Relaxed structures: MgCdZn4S6

One point defect at a time was put into MgCdZn4S6: Zn vacancy (site 2 of 4); Mg-on-Zn antisite (site 3 of 4); H interstitial. The perfect cell has 36 atoms. Its lattice was held, and the atoms relaxed.

A neutral Zn vacancy (site 2 of 4) in MgCdZn4S6 (P3m1), 36-atom cell, spin-polarized, relaxed in r2SCAN:
{"group": "P31m", "cell": {"a": 6.738, "c": 19.211}, "sites": [["Cd", "3c", 0, 0.6881, 0.5035], ["Mg", "3c", 0, 0.3346, 0.1633], ["S", "1a", 0, 0, 0.4358], ["S", "1a", 0, 0, 0.7974], ["S", "2b", "1/3", "2/3", 0.4544], ["S", "2b", "1/3", "2/3", 0.7957], ["S", "3c", 0, 0.3339, 0.9566], ["S", "3c", 0, 0.3601, 0.2906], ["S", "3c", 0, 0.6681, 0.1172], ["S", "3c", 0, 0.6687, 0.6358], ["Zn", "1a", 0, 0, 0.6764], ["Zn", "2b", "1/3", "2/3", 0.3339], ["Zn", "2b", "1/3", "2/3", 0.6739], ["Zn", "3c", 0, 0.3343, 0.8352], ["Zn", "3c", 0, 0.6672, 0.996]]}

A neutral Zn vacancy (site 2 of 4) in MgCdZn4S6 (P3m1), 36-atom cell, spin-polarized, relaxed in PBEsol (doubtful):
{"group": "P31m", "cell": {"a": 6.697, "c": 19.098}, "sites": [["Cd", "3c", 0, 0.686, 0.5023], ["Mg", "3c", 0, 0.3333, 0.1663], ["S", "1a", 0, 0, 0.4356], ["S", "1a", 0, 0, 0.7967], ["S", "2b", "1/3", "2/3", 0.4526], ["S", "2b", "1/3", "2/3", 0.7953], ["S", "3c", 0, 0.3337, 0.9566], ["S", "3c", 0, 0.3403, 0.2943], ["S", "3c", 0, 0.6669, 0.1176], ["S", "3c", 0, 0.6686, 0.6348], ["Zn", "1a", 0, 0, 0.6754], ["Zn", "2b", "1/3", "2/3", 0.3296], ["Zn", "2b", "1/3", "2/3", 0.6731], ["Zn", "3c", 0, 0.3342, 0.8351], ["Zn", "3c", 0, 0.6669, 0.9968]]}

A neutral Mg-on-Zn antisite (site 3 of 4) in MgCdZn4S6 (P3m1), 36-atom cell, relaxed in r2SCAN:
{"group": "P31m", "cell": {"a": 6.738, "c": 19.211}, "sites": [["Cd", "3c", 0, 0.6638, 0.5038], ["Mg", "1a", 0, 0, 0.6742], ["Mg", "3c", 0, 0.3331, 0.1622], ["S", "1a", 0, 0, 0.4503], ["S", "1a", 0, 0, 0.8005], ["S", "2b", "1/3", "2/3", 0.4481], ["S", "2b", "1/3", "2/3", 0.7974], ["S", "3c", 0, 0.3326, 0.2895], ["S", "3c", 0, 0.3341, 0.958], ["S", "3c", 0, 0.6549, 0.6351], ["S", "3c", 0, 0.6666, 0.1176], ["Zn", "1a", 0, 0, 0.3293], ["Zn", "2b", "1/3", "2/3", 0.3276], ["Zn", "2b", "1/3", "2/3", 0.6758], ["Zn", "3c", 0, 0.3343, 0.8367], ["Zn", "3c", 0, 0.6671, 0.9964]]}

A neutral Mg-on-Zn antisite (site 3 of 4) in MgCdZn4S6 (P3m1), 36-atom cell, relaxed in PBEsol:
{"group": "P31m", "cell": {"a": 6.697, "c": 19.098}, "sites": [["Cd", "3c", 0, 0.6635, 0.504], ["Mg", "1a", 0, 0, 0.6737], ["Mg", "3c", 0, 0.333, 0.1626], ["S", "1a", 0, 0, 0.4511], ["S", "1a", 0, 0, 0.8005], ["S", "2b", "1/3", "2/3", 0.4486], ["S", "2b", "1/3", "2/3", 0.7972], ["S", "3c", 0, 0.3324, 0.2905], ["S", "3c", 0, 0.3341, 0.9576], ["S", "3c", 0, 0.6532, 0.6347], ["S", "3c", 0, 0.6665, 0.1169], ["Zn", "1a", 0, 0, 0.3301], ["Zn", "2b", "1/3", "2/3", 0.3281], ["Zn", "2b", "1/3", "2/3", 0.6757], ["Zn", "3c", 0, 0.3344, 0.8363], ["Zn", "3c", 0, 0.6671, 0.9958]]}

A neutral H interstitial in MgCdZn4S6 (P3m1), 36-atom cell, spin-polarized, relaxed in r2SCAN:
37
Lattice="5.8355 3.3691 0 -5.8355 3.3691 0 0 0 19.2112" pbc="T T T"
S 0.054 0.037 2.282
S -1.893 3.38 2.278
S 1.995 3.406 2.282
Mg -3.845 2.279 3.132
Mg 0.059 2.279 3.132
Mg -1.893 5.63 3.083
S -1.893 5.588 5.521
S -3.851 2.257 5.583
S 0.064 2.257 5.583
Zn -1.893 1.135 6.174
Zn -3.84 4.494 6.355
Zn 0.054 4.494 6.356
H 3.945 2.716 8.047
S 3.944 4.023 8.507
S -3.797 4.428 8.676
S 0.011 4.426 8.677
Cd -1.894 3.144 9.812
Cd -5.655 3.284 9.838
Cd 1.872 3.285 9.838
S 0.056 0.104 12.329
S 1.995 3.473 12.328
S -1.892 3.503 12.378
Zn -1.892 1.254 13.042
Zn 2.003 1.229 13.082
Zn 0.048 4.598 13.083
S -1.892 1.194 15.379
S 1.991 1.204 15.406
S 0.06 4.573 15.406
Zn -3.829 2.322 16.112
Zn 0.044 2.322 16.112
Zn 3.943 2.322 16.111
S -3.836 2.301 18.44
S 0.051 2.301 18.44
S 3.943 2.301 18.444
Zn 0.055 0.055 19.163
Zn -1.893 3.419 19.163
Zn 1.995 3.425 19.163

A neutral H interstitial in MgCdZn4S6 (P3m1), 36-atom cell, spin-polarized, relaxed in PBEsol:
37
Lattice="5.7999 3.3486 0 -5.7999 3.3486 0 0 0 19.0978" pbc="T T T"
S 0.055 0.039 2.256
S -1.881 3.364 2.252
S 1.983 3.388 2.256
Mg -3.82 2.268 3.123
Mg 0.058 2.268 3.123
Mg -1.881 5.601 3.078
S -1.881 5.577 5.518
S -3.826 2.262 5.572
S 0.064 2.262 5.572
Zn -1.881 1.147 6.167
Zn -3.816 4.487 6.327
Zn 0.054 4.487 6.327
H 3.92 2.684 8.045
S 3.919 4.032 8.487
S -3.76 4.43 8.636
S -0.002 4.429 8.636
Cd -1.881 3.148 9.744
Cd -5.611 3.295 9.781
Cd 1.85 3.295 9.781
S 0.055 0.08 12.252
S -1.881 3.445 12.278
S 1.983 3.428 12.252
Zn -1.881 1.215 12.962
Zn 1.991 1.195 12.99
Zn 0.046 4.544 12.99
S -1.881 1.172 15.281
S 1.981 1.18 15.302
S 0.057 4.528 15.301
Zn -3.808 2.292 16.005
Zn 0.046 2.292 16.005
Zn 3.919 2.292 16.007
S -3.814 2.281 18.32
S 0.051 2.281 18.32
S 3.919 2.281 18.325
Zn 0.055 0.049 19.038
Zn -1.881 3.392 19.037
Zn 1.983 3.398 19.038
